Computed properties of YRhPtPd (Pmmm)

This crystal was built from ScRhPtPd (Pmmm) by replacing Sc by Y.

Method
Structure relaxed by r2SCAN in our DFT code. Relaxed separately: the hybrid HSE06 (our DFT code).

Computing times, on virtual CPUs of a shared AMD EPYC server
Method | k-points | One run
r2SCAN (our DFT code) | 10×10×10 | 83 s on 1 CPU
r2SCAN+SOC (our DFT code) | 10×10×10 | 1.8 min on 2 CPUs
mBEEF (VASP) | 10×10×10 | not given
HSE06 (our DFT code) | 8×8×8 | 63 s on 4 CPUs
HSEsol+SOC (our DFT code) | 8×8×8 | 2.3 min on 12 CPUs
PBEsol+DMFT (w2dynamics) | 10×10×10 | not given
One run is the wall time to compute the 4-atom cell from scratch, at fixed geometry with those k-points, plus any analysis of its bands, orbitals and charges, which differs between methods. DMFT's k-points and times are for primitive cells, which can have fewer atoms, and one run covers its bands and all the iterations of its loop.

The plasma energy is the unscreened one, from the bands' slopes on the Fermi surface, which was sampled on a fine grid of its own, and not on the k-mesh. It is not the plasmon's energy, which is shifted by transitions between bands. Among metals that have been measured, Drude fits to optical data mostly come within 10% of such values for simple and noble metals. They are up to about 40% lower for transition metals and their compounds, and lower still for strongly correlated ones. The mean over directions is a root mean square. Spin-orbit coupling can matter with Pt: in tests on metals with 5d elements, it lowered the plasma energy by 5% typically and 17% at most. The resistivity is only the part that phonons cause in a perfect, ordered crystal, by the Boltzmann equation with harmonic phonons and no thermal expansion. In tests, half of 74 compounds measured 1.1 to 2 times r2SCAN's value, or 1.2 to 2.1 times PBEsol's, in part from their defects. A quarter measured more, carbides often several times as much, and a few about a third less than was computed. Spin-orbit coupling is left out, and can matter with Pt: in tests with Ta, W, Re, Ir and Pt, leaving it out put the resistivity 4 to 36% low. The mean over directions is the inverse of the mean conductivity, and is near a polycrystal's value. HSE06 tends to make a metal's bands too wide and its moments too large, so a GGA is often nearer to measurement.

Structure
The crystal is orthorhombic, Pmmm (No. 47), with a = 4.038 Å, b = 4.077 Å, c = 4.094 Å. Its sites are Y 1a (0, 0, 0); Rh 1f (1/2, 1/2, 0); Pd 1d (1/2, 0, 1/2); Pt 1g (0, 1/2, 1/2).

Stability
At 0 K, r2SCAN finds no imaginary vibration in a supercell of 108 atoms.

Properties
Method | Formation energy (eV/atom) | Volume per atom (Å³) | Resistivity from phonons at 300 K (mean over directions), in μΩ cm | Drude plasma energy (mean over directions), in eV
r2SCAN | −0.800 | 16.85 | 22.5 | 5.00
HSE06 | −0.904 | 16.74 | n/a | n/a

It has no band gap in r2SCAN, and the states at the Fermi level are mainly Rh d, Pt d and Pd d. It has none in HSE06 or HSEsol+SOC either. Dynamical mean-field theory (PBEsol+DMFT in w2dynamics; U = 5.1 eV and J = 0.7 eV on Pd d; U = 4.5 eV and J = 0.67 eV on Rh d) describes the paramagnet at 600 K. Such results depend on U and J. The paramagnet is a Fermi liquid. It has a mass enhancement of 1.2 and no large unscreened d moment.